Relaxed structures: Sc2Si2O7

In Sc2Si2O7, one Sc atom in 8 was replaced by Fe, Ru or Re. All runs used one cell of 44 atoms, in which the atoms and the lattice relaxed.

Fe substituting for Sc in Sc2Si2O7 (C2/m), 1 in 8, spin-polarized, relaxed in HSE06:
{"group": "C2", "cell": {"a": 12.512, "b": 8.472, "c": 10.132, "beta": 111.22}, "sites": [["Fe", "2a", 0, 0.0619, 0], ["O", "4c", 0.016, 0.2468, 0.8779], ["O", "4c", 0.0178, 0.7521, 0.3766], ["O", "4c", 0.0571, 0.9103, 0.1628], ["O", "4c", 0.0642, 0.5944, 0.1695], ["O", "4c", 0.0648, 0.4083, 0.6727], ["O", "4c", 0.0658, 0.0928, 0.6711], ["O", "4c", 0.1247, 0.2489, 0.3771], ["O", "4c", 0.1293, 0.738, 0.8711], ["O", "4c", 0.1784, 0.0905, 0.0745], ["O", "4c", 0.1847, 0.4074, 0.079], ["O", "4c", 0.1854, 0.5934, 0.5794], ["O", "4c", 0.1862, 0.9091, 0.5794], ["O", "4c", 0.2311, 0.7534, 0.3708], ["O", "4c", 0.233, 0.2512, 0.8731], ["Sc", "2a", 0, 0.4392, 0], ["Sc", "2b", 0, 0.5608, 0.5], ["Sc", "2b", 0, 0.941, 0.5], ["Sc", "4c", 0.2485, 0.9417, 0.2479], ["Sc", "4c", 0.2491, 0.5611, 0.2496], ["Si", "4c", 0.007, 0.7509, 0.2111], ["Si", "4c", 0.0106, 0.2492, 0.7147], ["Si", "4c", 0.2363, 0.2479, 0.0349], ["Si", "4c", 0.2394, 0.7512, 0.535]]}

Fe substituting for Sc in Sc2Si2O7 (C2/m), 1 in 8, spin-polarized, relaxed in PBEsol:
{"group": "C2", "cell": {"a": 12.507, "b": 8.449, "c": 10.156, "beta": 111.43}, "sites": [["Fe", "2a", 0, 0.0605, 0], ["O", "4c", 0.0173, 0.2474, 0.8796], ["O", "4c", 0.0188, 0.752, 0.3784], ["O", "4c", 0.0583, 0.9118, 0.1638], ["O", "4c", 0.0648, 0.5928, 0.17], ["O", "4c", 0.0655, 0.4098, 0.6729], ["O", "4c", 0.0664, 0.0911, 0.6717], ["O", "4c", 0.1247, 0.2487, 0.3771], ["O", "4c", 0.1292, 0.7383, 0.8709], ["O", "4c", 0.1785, 0.0888, 0.0743], ["O", "4c", 0.1842, 0.409, 0.0786], ["O", "4c", 0.1847, 0.5919, 0.5787], ["O", "4c", 0.1856, 0.9107, 0.5788], ["O", "4c", 0.2302, 0.7534, 0.3692], ["O", "4c", 0.2322, 0.2512, 0.8715], ["Sc", "2a", 0, 0.4396, 0], ["Sc", "2b", 0, 0.5601, 0.5], ["Sc", "2b", 0, 0.9416, 0.5], ["Sc", "4c", 0.2488, 0.9424, 0.2481], ["Sc", "4c", 0.2491, 0.5605, 0.2496], ["Si", "4c", 0.008, 0.7509, 0.2123], ["Si", "4c", 0.0115, 0.2492, 0.7157], ["Si", "4c", 0.2355, 0.2481, 0.0338], ["Si", "4c", 0.2384, 0.7512, 0.534]]}

Fe substituting for Sc in Sc2Si2O7 (C2/m), 1 in 8, spin-polarized, relaxed in r2SCAN:
{"group": "C2", "cell": {"a": 12.526, "b": 8.458, "c": 10.142, "beta": 111.05}, "sites": [["Fe", "2a", 0, 0.0613, 0], ["O", "4c", 0.0156, 0.2469, 0.8778], ["O", "4c", 0.0175, 0.7522, 0.3766], ["O", "4c", 0.0572, 0.9107, 0.1634], ["O", "4c", 0.0643, 0.5941, 0.1701], ["O", "4c", 0.0649, 0.4086, 0.6733], ["O", "4c", 0.066, 0.0925, 0.6718], ["O", "4c", 0.1247, 0.2485, 0.3773], ["O", "4c", 0.1293, 0.7378, 0.8709], ["O", "4c", 0.1786, 0.0901, 0.0738], ["O", "4c", 0.1847, 0.4076, 0.0784], ["O", "4c", 0.1853, 0.5931, 0.5786], ["O", "4c", 0.1862, 0.9094, 0.5788], ["O", "4c", 0.2313, 0.7534, 0.3708], ["O", "4c", 0.2335, 0.2513, 0.8732], ["Sc", "2a", 0, 0.4397, 0], ["Sc", "2b", 0, 0.5603, 0.5], ["Sc", "2b", 0, 0.9416, 0.5], ["Sc", "4c", 0.2486, 0.9424, 0.2479], ["Sc", "4c", 0.2491, 0.5606, 0.2495], ["Si", "4c", 0.0068, 0.7509, 0.2113], ["Si", "4c", 0.0102, 0.2492, 0.7148], ["Si", "4c", 0.2367, 0.2479, 0.0348], ["Si", "4c", 0.2397, 0.7512, 0.5348]]}

Fe substituting for Sc in Sc2Si2O7 (C2/m), 1 in 8, spin-polarized, relaxed in r2SCAN+rVV10:
{"group": "C2", "cell": {"a": 12.494, "b": 8.429, "c": 10.132, "beta": 111.0}, "sites": [["Fe", "2a", 0, 0.061, 0], ["O", "4c", 0.0154, 0.2471, 0.878], ["O", "4c", 0.0176, 0.7523, 0.3771], ["O", "4c", 0.0572, 0.9111, 0.1638], ["O", "4c", 0.0645, 0.5936, 0.1707], ["O", "4c", 0.0652, 0.4092, 0.6739], ["O", "4c", 0.0662, 0.0919, 0.6725], ["O", "4c", 0.1246, 0.2486, 0.3776], ["O", "4c", 0.1294, 0.7369, 0.8703], ["O", "4c", 0.1781, 0.0894, 0.0729], ["O", "4c", 0.1846, 0.4082, 0.0778], ["O", "4c", 0.1852, 0.5927, 0.5781], ["O", "4c", 0.1861, 0.9101, 0.5782], ["O", "4c", 0.2312, 0.7536, 0.3703], ["O", "4c", 0.2337, 0.2514, 0.873], ["Sc", "2a", 0, 0.4403, 0], ["Sc", "2b", 0, 0.5598, 0.5], ["Sc", "2b", 0, 0.9422, 0.5], ["Sc", "4c", 0.2485, 0.9431, 0.2477], ["Sc", "4c", 0.2491, 0.5602, 0.2495], ["Si", "4c", 0.0068, 0.7508, 0.2119], ["Si", "4c", 0.0103, 0.2493, 0.7153], ["Si", "4c", 0.2366, 0.2478, 0.0344], ["Si", "4c", 0.2395, 0.7513, 0.5343]]}

Ru substituting for Sc in Sc2Si2O7 (C2/m), 1 in 8, spin-polarized, relaxed in HSE06:
{"group": "C2", "cell": {"a": 12.473, "b": 8.485, "c": 10.179, "beta": 111.17}, "sites": [["O", "4c", 0.0107, 0.2551, 0.8714], ["O", "4c", 0.0173, 0.75, 0.3778], ["O", "4c", 0.056, 0.9119, 0.1694], ["O", "4c", 0.0645, 0.5955, 0.1696], ["O", "4c", 0.0665, 0.4076, 0.6716], ["O", "4c", 0.0668, 0.0923, 0.6711], ["O", "4c", 0.1241, 0.2484, 0.3843], ["O", "4c", 0.13, 0.7325, 0.8688], ["O", "4c", 0.1765, 0.089, 0.0706], ["O", "4c", 0.1848, 0.4064, 0.0786], ["O", "4c", 0.1869, 0.9079, 0.5797], ["O", "4c", 0.187, 0.5927, 0.5803], ["O", "4c", 0.2292, 0.7521, 0.3693], ["O", "4c", 0.2338, 0.2512, 0.8737], ["Ru", "2a", 0, 0.0753, 0], ["Sc", "2a", 0, 0.4421, 0], ["Sc", "2b", 0, 0.5594, 0.5], ["Sc", "2b", 0, 0.9398, 0.5], ["Sc", "4c", 0.2454, 0.9406, 0.2477], ["Sc", "4c", 0.2488, 0.5603, 0.2495], ["Si", "4c", 0.0068, 0.7505, 0.2128], ["Si", "4c", 0.0103, 0.2496, 0.711], ["Si", "4c", 0.2367, 0.2479, 0.0344], ["Si", "4c", 0.239, 0.7503, 0.5335]]}

Ru substituting for Sc in Sc2Si2O7 (C2/m), 1 in 8, spin-polarized, relaxed in PBEsol:
{"group": "C2", "cell": {"a": 12.468, "b": 8.464, "c": 10.196, "beta": 111.37}, "sites": [["O", "4c", 0.0105, 0.254, 0.872], ["O", "4c", 0.0184, 0.7504, 0.3791], ["O", "4c", 0.0572, 0.9122, 0.168], ["O", "4c", 0.0651, 0.5924, 0.1703], ["O", "4c", 0.0668, 0.4089, 0.6719], ["O", "4c", 0.0677, 0.0901, 0.6717], ["O", "4c", 0.1241, 0.2462, 0.3863], ["O", "4c", 0.1296, 0.7323, 0.869], ["O", "4c", 0.176, 0.0921, 0.0735], ["O", "4c", 0.1849, 0.4103, 0.0763], ["O", "4c", 0.1858, 0.5909, 0.5787], ["O", "4c", 0.1868, 0.909, 0.5798], ["O", "4c", 0.2274, 0.7529, 0.3668], ["O", "4c", 0.2328, 0.252, 0.8717], ["Ru", "2a", 0, 0.0728, 0], ["Sc", "2a", 0, 0.4408, 0], ["Sc", "2b", 0, 0.5587, 0.5], ["Sc", "2b", 0, 0.9402, 0.5], ["Sc", "4c", 0.2459, 0.9424, 0.248], ["Sc", "4c", 0.2486, 0.5598, 0.2491], ["Si", "4c", 0.0082, 0.7497, 0.2135], ["Si", "4c", 0.011, 0.2487, 0.7113], ["Si", "4c", 0.2365, 0.2493, 0.0332], ["Si", "4c", 0.2379, 0.75, 0.532]]}

Ru substituting for Sc in Sc2Si2O7 (C2/m), 1 in 8, spin-polarized, relaxed in r2SCAN:
{"group": "C2", "cell": {"a": 12.489, "b": 8.469, "c": 10.195, "beta": 111.0}, "sites": [["O", "4c", 0.0101, 0.2556, 0.8705], ["O", "4c", 0.017, 0.75, 0.3778], ["O", "4c", 0.0566, 0.9124, 0.1707], ["O", "4c", 0.0645, 0.5952, 0.1701], ["O", "4c", 0.0666, 0.4079, 0.672], ["O", "4c", 0.0672, 0.0917, 0.6719], ["O", "4c", 0.1238, 0.2475, 0.3854], ["O", "4c", 0.1299, 0.7332, 0.8686], ["O", "4c", 0.1771, 0.0886, 0.0701], ["O", "4c", 0.1846, 0.4068, 0.0778], ["O", "4c", 0.1869, 0.5923, 0.5795], ["O", "4c", 0.1871, 0.908, 0.5793], ["O", "4c", 0.2292, 0.7521, 0.3691], ["O", "4c", 0.2344, 0.2512, 0.8738], ["Ru", "2a", 0, 0.0753, 0], ["Sc", "2a", 0, 0.4423, 0], ["Sc", "2b", 0, 0.5589, 0.5], ["Sc", "2b", 0, 0.9402, 0.5], ["Sc", "4c", 0.2455, 0.9414, 0.2477], ["Sc", "4c", 0.2486, 0.5597, 0.2494], ["Si", "4c", 0.0066, 0.7506, 0.2132], ["Si", "4c", 0.01, 0.2493, 0.7105], ["Si", "4c", 0.2373, 0.2482, 0.0342], ["Si", "4c", 0.2395, 0.7501, 0.5331]]}

Ru substituting for Sc in Sc2Si2O7 (C2/m), 1 in 8, spin-polarized, relaxed in r2SCAN+rVV10:
{"group": "C2", "cell": {"a": 12.458, "b": 8.437, "c": 10.186, "beta": 110.95}, "sites": [["O", "4c", 0.0095, 0.2555, 0.8704], ["O", "4c", 0.017, 0.7501, 0.3782], ["O", "4c", 0.0567, 0.9131, 0.1711], ["O", "4c", 0.0646, 0.5946, 0.1706], ["O", "4c", 0.0669, 0.4085, 0.6727], ["O", "4c", 0.0675, 0.091, 0.6726], ["O", "4c", 0.1236, 0.2474, 0.3864], ["O", "4c", 0.1299, 0.7329, 0.8682], ["O", "4c", 0.177, 0.0878, 0.0692], ["O", "4c", 0.1844, 0.4072, 0.077], ["O", "4c", 0.1868, 0.5918, 0.5789], ["O", "4c", 0.1871, 0.9086, 0.5787], ["O", "4c", 0.229, 0.7522, 0.3684], ["O", "4c", 0.2346, 0.2512, 0.8736], ["Ru", "2a", 0, 0.0748, 0], ["Sc", "2a", 0, 0.4428, 0], ["Sc", "2b", 0, 0.5583, 0.5], ["Sc", "2b", 0, 0.9409, 0.5], ["Sc", "4c", 0.2455, 0.9421, 0.2476], ["Sc", "4c", 0.2485, 0.5591, 0.2493], ["Si", "4c", 0.0068, 0.7507, 0.2137], ["Si", "4c", 0.0102, 0.2493, 0.7109], ["Si", "4c", 0.2373, 0.2481, 0.0337], ["Si", "4c", 0.2394, 0.7501, 0.5324]]}

Re substituting for Sc in Sc2Si2O7 (C2/m), 1 in 8, spin-polarized, relaxed in HSE06:
{"group": "C2", "cell": {"a": 12.497, "b": 8.483, "c": 10.216, "beta": 111.2}, "sites": [["O", "4c", 0.0117, 0.2561, 0.8676], ["O", "4c", 0.0173, 0.7498, 0.3771], ["O", "4c", 0.0592, 0.9105, 0.1707], ["O", "4c", 0.0651, 0.5934, 0.17], ["O", "4c", 0.0669, 0.4075, 0.669], ["O", "4c", 0.067, 0.092, 0.6697], ["O", "4c", 0.1237, 0.2484, 0.3861], ["O", "4c", 0.1278, 0.7354, 0.8703], ["O", "4c", 0.1779, 0.0932, 0.074], ["O", "4c", 0.186, 0.4071, 0.0779], ["O", "4c", 0.1872, 0.5929, 0.5797], ["O", "4c", 0.1872, 0.9073, 0.5797], ["O", "4c", 0.2289, 0.7516, 0.3692], ["O", "4c", 0.2341, 0.2512, 0.8736], ["Re", "2a", 0, 0.0751, 0], ["Sc", "2a", 0, 0.4353, 0], ["Sc", "2b", 0, 0.5605, 0.5], ["Sc", "2b", 0, 0.939, 0.5], ["Sc", "4c", 0.2467, 0.9404, 0.2496], ["Sc", "4c", 0.2483, 0.5597, 0.2493], ["Si", "4c", 0.0088, 0.7492, 0.2134], ["Si", "4c", 0.0106, 0.2497, 0.7081], ["Si", "4c", 0.239, 0.2494, 0.0345], ["Si", "4c", 0.2394, 0.7502, 0.5332]]}

Re substituting for Sc in Sc2Si2O7 (C2/m), 1 in 8, spin-polarized, relaxed in PBEsol:
{"group": "C2", "cell": {"a": 12.517, "b": 8.401, "c": 10.295, "beta": 111.69}, "sites": [["O", "4c", 0.0099, 0.2521, 0.8629], ["O", "4c", 0.0186, 0.7505, 0.3785], ["O", "4c", 0.0573, 0.916, 0.1694], ["O", "4c", 0.0655, 0.5911, 0.1699], ["O", "4c", 0.0685, 0.4099, 0.6695], ["O", "4c", 0.0694, 0.0895, 0.6692], ["O", "4c", 0.123, 0.2477, 0.3946], ["O", "4c", 0.1275, 0.7333, 0.8681], ["O", "4c", 0.1766, 0.0916, 0.071], ["O", "4c", 0.1855, 0.4084, 0.0759], ["O", "4c", 0.1874, 0.5917, 0.5787], ["O", "4c", 0.1882, 0.9097, 0.5793], ["O", "4c", 0.2246, 0.7535, 0.3645], ["O", "4c", 0.2346, 0.2518, 0.8723], ["Re", "2a", 0, 0.0796, 0], ["Sc", "2a", 0, 0.427, 0], ["Sc", "2b", 0, 0.5606, 0.5], ["Sc", "2b", 0, 0.9396, 0.5], ["Sc", "4c", 0.2463, 0.943, 0.2489], ["Sc", "4c", 0.2464, 0.5582, 0.2482], ["Si", "4c", 0.0105, 0.7494, 0.2144], ["Si", "4c", 0.0112, 0.2488, 0.705], ["Si", "4c", 0.2383, 0.7508, 0.5296], ["Si", "4c", 0.2396, 0.2495, 0.0327]]}

Re substituting for Sc in Sc2Si2O7 (C2/m), 1 in 8, spin-polarized, relaxed in r2SCAN:
{"group": "C2", "cell": {"a": 12.519, "b": 8.448, "c": 10.251, "beta": 111.09}, "sites": [["O", "4c", 0.0106, 0.2547, 0.8651], ["O", "4c", 0.0169, 0.7501, 0.3768], ["O", "4c", 0.0587, 0.9123, 0.1712], ["O", "4c", 0.0651, 0.593, 0.1705], ["O", "4c", 0.0673, 0.4081, 0.6695], ["O", "4c", 0.0679, 0.0912, 0.6699], ["O", "4c", 0.1233, 0.2476, 0.389], ["O", "4c", 0.1278, 0.7352, 0.8698], ["O", "4c", 0.1776, 0.0932, 0.073], ["O", "4c", 0.1859, 0.4076, 0.0766], ["O", "4c", 0.1873, 0.5926, 0.5786], ["O", "4c", 0.1879, 0.9078, 0.5792], ["O", "4c", 0.2283, 0.7522, 0.3684], ["O", "4c", 0.2349, 0.2513, 0.8737], ["Re", "2a", 0, 0.0762, 0], ["Sc", "2a", 0, 0.4326, 0], ["Sc", "2b", 0, 0.5603, 0.5], ["Sc", "2b", 0, 0.9396, 0.5], ["Sc", "4c", 0.2467, 0.9416, 0.2496], ["Sc", "4c", 0.2475, 0.5588, 0.2489], ["Si", "4c", 0.0086, 0.7493, 0.2135], ["Si", "4c", 0.0103, 0.2493, 0.7066], ["Si", "4c", 0.2398, 0.2495, 0.034], ["Si", "4c", 0.2399, 0.7503, 0.5321]]}

Re substituting for Sc in Sc2Si2O7 (C2/m), 1 in 8, spin-polarized, relaxed in r2SCAN+rVV10:
{"group": "C2", "cell": {"a": 12.488, "b": 8.413, "c": 10.244, "beta": 111.05}, "sites": [["O", "4c", 0.0098, 0.2544, 0.8647], ["O", "4c", 0.017, 0.7501, 0.3773], ["O", "4c", 0.0589, 0.9133, 0.1719], ["O", "4c", 0.065, 0.5925, 0.1707], ["O", "4c", 0.0676, 0.4087, 0.6702], ["O", "4c", 0.0684, 0.0904, 0.6707], ["O", "4c", 0.123, 0.2472, 0.3905], ["O", "4c", 0.1278, 0.7354, 0.8692], ["O", "4c", 0.1776, 0.0927, 0.0723], ["O", "4c", 0.1855, 0.4083, 0.0756], ["O", "4c", 0.1873, 0.592, 0.5781], ["O", "4c", 0.188, 0.9082, 0.5788], ["O", "4c", 0.2279, 0.7521, 0.3676], ["O", "4c", 0.2352, 0.2513, 0.8735], ["Re", "2a", 0, 0.0758, 0], ["Sc", "2a", 0, 0.433, 0], ["Sc", "2b", 0, 0.5596, 0.5], ["Sc", "2b", 0, 0.9401, 0.5], ["Sc", "4c", 0.2467, 0.9424, 0.2494], ["Sc", "4c", 0.2474, 0.5582, 0.2488], ["Si", "4c", 0.0088, 0.7495, 0.2141], ["Si", "4c", 0.0104, 0.2491, 0.7068], ["Si", "4c", 0.2398, 0.2496, 0.0335], ["Si", "4c", 0.2398, 0.7502, 0.5313]]}
